Relaxed structures: ZnSiO3

The amount of Sn in ZnSiO3 was varied, by putting it in place of one Si atom in cells of 70, 40 and 20 atoms. In each cell the atoms and the lattice relaxed.

ZnSiO3 (R-3), relaxed in LDA (VASP):
{"group": "R-3", "cell": {"a": 4.73, "c": 13.61}, "sites": [["O", "18f", 0.01, 0.3811, 0.9274], ["Si", "6c", 0, 0, 0.3402], ["Zn", "6c", 0, 0, 0.1323]]}

Sn substituting for Si in ZnSiO3 (R-3), 12.5% Sn, relaxed in HSE06 (our DFT code):
{"group": "R3", "cell": {"a": 9.637, "c": 13.874}, "sites": [["O", "9b", 0.0043, 0.3128, 0.0704], ["O", "9b", 0.0085, 0.8177, 0.0743], ["O", "9b", 0.0241, 0.6684, 0.5984], ["O", "9b", 0.0276, 0.8478, 0.7415], ["O", "9b", 0.0331, 0.1985, 0.5851], ["O", "9b", 0.1525, 0.4856, 0.599], ["O", "9b", 0.1617, 0.0211, 0.2628], ["O", "9b", 0.171, 0.1443, 0.4055], ["Si", "3a", 0, 0, 0.3402], ["Si", "9b", 0.1659, 0.3337, 0.995], ["Si", "9b", 0.172, 0.827, 0.6733], ["Sn", "3a", 0, 0, 0.6514], ["Zn", "3a", 0, 0, 0.1312], ["Zn", "3a", 0, 0, 0.8695], ["Zn", "9b", 0.0033, 0.5003, 0.1289], ["Zn", "9b", 0.0101, 0.5093, 0.8684]]}

Sn substituting for Si in ZnSiO3 (R-3), 12.5% Sn, relaxed in PBEsol (our DFT code):
{"group": "R3", "cell": {"a": 9.667, "c": 13.812}, "sites": [["O", "9b", 0.0044, 0.3132, 0.0712], ["O", "9b", 0.0087, 0.8179, 0.0752], ["O", "9b", 0.024, 0.6686, 0.5978], ["O", "9b", 0.0274, 0.8479, 0.7424], ["O", "9b", 0.033, 0.1997, 0.5841], ["O", "9b", 0.1531, 0.4862, 0.5983], ["O", "9b", 0.1615, 0.0207, 0.2621], ["O", "9b", 0.1712, 0.1447, 0.4064], ["Si", "3a", 0, 0, 0.3405], ["Si", "9b", 0.1658, 0.3337, 0.9949], ["Si", "9b", 0.1722, 0.8271, 0.6736], ["Sn", "3a", 0, 0, 0.6503], ["Zn", "3a", 0, 0, 0.1312], ["Zn", "3a", 0, 0, 0.8684], ["Zn", "9b", 0.0027, 0.5004, 0.1284], ["Zn", "9b", 0.0101, 0.5097, 0.8687]]}

Sn substituting for Si in ZnSiO3 (R-3), 12.5% Sn, relaxed in r2SCAN (our DFT code):
{"group": "R3", "cell": {"a": 9.646, "c": 13.825}, "sites": [["O", "9b", 0.0044, 0.313, 0.0708], ["O", "9b", 0.0084, 0.8179, 0.0747], ["O", "9b", 0.0239, 0.6685, 0.598], ["O", "9b", 0.0275, 0.8478, 0.742], ["O", "9b", 0.0327, 0.199, 0.5846], ["O", "9b", 0.1529, 0.4861, 0.5986], ["O", "9b", 0.1617, 0.0209, 0.2624], ["O", "9b", 0.171, 0.1447, 0.4059], ["Si", "3a", 0, 0, 0.3407], ["Si", "9b", 0.1659, 0.3337, 0.9947], ["Si", "9b", 0.1722, 0.827, 0.6737], ["Sn", "3a", 0, 0, 0.6507], ["Zn", "3a", 0, 0, 0.1319], ["Zn", "3a", 0, 0, 0.8683], ["Zn", "9b", 0.0026, 0.5001, 0.1292], ["Zn", "9b", 0.01, 0.5094, 0.868]]}

Sn substituting for Si in ZnSiO3 (R-3), 12.5% Sn, relaxed in r2SCAN+D3(BJ)-ATM (our DFT code):
{"group": "R3", "cell": {"a": 9.63, "c": 13.78}, "sites": [["O", "9b", 0.0045, 0.313, 0.0711], ["O", "9b", 0.0083, 0.8179, 0.0748], ["O", "9b", 0.0239, 0.6687, 0.5978], ["O", "9b", 0.0277, 0.848, 0.7423], ["O", "9b", 0.0325, 0.1991, 0.5846], ["O", "9b", 0.1529, 0.4861, 0.5983], ["O", "9b", 0.1617, 0.0209, 0.2623], ["O", "9b", 0.171, 0.1449, 0.4062], ["Si", "3a", 0, 0, 0.3408], ["Si", "9b", 0.166, 0.3337, 0.9946], ["Si", "9b", 0.1723, 0.8271, 0.6738], ["Sn", "3a", 0, 0, 0.6505], ["Zn", "3a", 0, 0, 0.1323], ["Zn", "3a", 0, 0, 0.8678], ["Zn", "9b", 0.0022, 0.4999, 0.1294], ["Zn", "9b", 0.0099, 0.5094, 0.8677]]}

Sn substituting for Si in ZnSiO3 (R-3), 25% Sn, relaxed in HSE06 (our DFT code):
20
Lattice="-4.8978 0 0 -2.4489 -4.2416 0 2.4489 -1.4139 9.2453" pbc="T T T"
Si -2.449 -1.414 0.129
O -5.526 -4.317 1.071
O -3.294 -2.627 1.071
O -0.976 -1.539 1.071
Zn -2.449 -4.242 1.812
Zn -4.898 -2.828 2.913
O -3.937 -4.408 3.651
O -1.849 -2.87 3.651
O -4.01 -1.205 3.651
Si -2.449 -1.414 4.526
Si -2.449 -4.242 4.712
O -0.895 -4.453 5.603
O -3.043 -2.79 5.603
O -0.96 -1.24 5.603
Zn 0 -2.828 6.446
Zn -2.449 -1.414 7.314
O -4.215 -4.038 8.185
O -1.39 -2.814 8.185
O 0.707 -1.631 8.185
Sn -2.449 -4.242 9.073

Sn substituting for Si in ZnSiO3 (R-3), 25% Sn, relaxed in PBEsol (our DFT code):
20
Lattice="-4.9129 0 0 -2.4565 -4.2547 0 2.4565 -1.4182 9.1935" pbc="T T T"
Si -2.456 -1.418 0.141
O -5.542 -4.327 1.088
O -3.308 -2.636 1.088
O -0.976 -1.546 1.088
Zn -2.456 -4.255 1.803
Zn -4.913 -2.836 2.877
O -3.949 -4.416 3.617
O -1.849 -2.881 3.617
O -4.027 -1.212 3.617
Si -2.456 -1.418 4.493
Si -2.456 -4.255 4.684
O -0.895 -4.465 5.581
O -3.055 -2.797 5.581
O -0.963 -1.247 5.581
Zn 0 -2.836 6.397
Zn -2.456 -1.418 7.274
O -4.239 -4.052 8.131
O -1.389 -2.813 8.131
O 0.715 -1.645 8.131
Sn -2.456 -4.255 9.013

Sn substituting for Si in ZnSiO3 (R-3), 25% Sn, relaxed in r2SCAN (our DFT code):
20
Lattice="-4.9027 0 0 -2.4513 -4.2458 0 2.4513 -1.4153 9.2076" pbc="T T T"
Si -2.451 -1.415 0.14
O -5.531 -4.319 1.08
O -3.299 -2.631 1.08
O -0.975 -1.542 1.08
Zn -2.451 -4.246 1.816
Zn -4.903 -2.831 2.877
O -3.942 -4.409 3.628
O -1.847 -2.873 3.628
O -4.016 -1.21 3.628
Si -2.451 -1.415 4.498
Si -2.451 -4.246 4.695
O -0.895 -4.456 5.585
O -3.048 -2.794 5.585
O -0.96 -1.243 5.585
Zn 0 -2.831 6.418
Zn -2.451 -1.415 7.278
O -4.226 -4.045 8.149
O -1.39 -2.809 8.149
O 0.714 -1.638 8.149
Sn -2.451 -4.246 9.028

Sn substituting for Si in ZnSiO3 (R-3), 25% Sn, relaxed in LDA (VASP):
20
Lattice="-4.8816 0 0 -2.4408 -4.2276 0 2.4408 -1.4092 9.0838" pbc="T T T"
Si -2.441 -1.409 0.153
O -5.508 -4.293 1.087
O -3.291 -2.624 1.087
O -0.964 -1.539 1.087
Zn -2.441 -4.228 1.798
Zn -4.882 -2.818 2.812
O -3.925 -4.381 3.568
O -1.832 -2.866 3.568
O -4.007 -1.209 3.568
Si -2.441 -1.409 4.427
Si -2.441 -4.228 4.633
O -0.886 -4.434 5.519
O -3.039 -2.778 5.519
O -0.956 -1.243 5.519
Zn 0 -2.818 6.32
Zn -2.441 -1.409 7.176
O -4.221 -4.028 8.034
O -1.378 -2.786 8.034
O 0.717 -1.641 8.034
Sn -2.441 -4.228 8.892

Sn substituting for Si in ZnSiO3 (R-3), 25% Sn, relaxed in r2SCAN+D3(BJ)-ATM (our DFT code):
20
Lattice="-4.8942 0 0 -2.4471 -4.2385 0 2.4471 -1.4128 9.1767" pbc="T T T"
Si -2.447 -1.413 0.143
O -5.52 -4.31 1.082
O -3.296 -2.626 1.082
O -0.972 -1.541 1.082
Zn -2.447 -4.238 1.815
Zn -4.894 -2.826 2.855
O -3.935 -4.4 3.613
O -1.843 -2.869 3.613
O -4.01 -1.208 3.613
Si -2.447 -1.413 4.48
Si -2.447 -4.238 4.68
O -0.894 -4.448 5.568
O -3.042 -2.789 5.568
O -0.958 -1.24 5.568
Zn 0 -2.826 6.395
Zn -2.447 -1.413 7.248
O -4.221 -4.039 8.122
O -1.388 -2.801 8.122
O 0.715 -1.636 8.122
Sn -2.447 -4.238 8.995
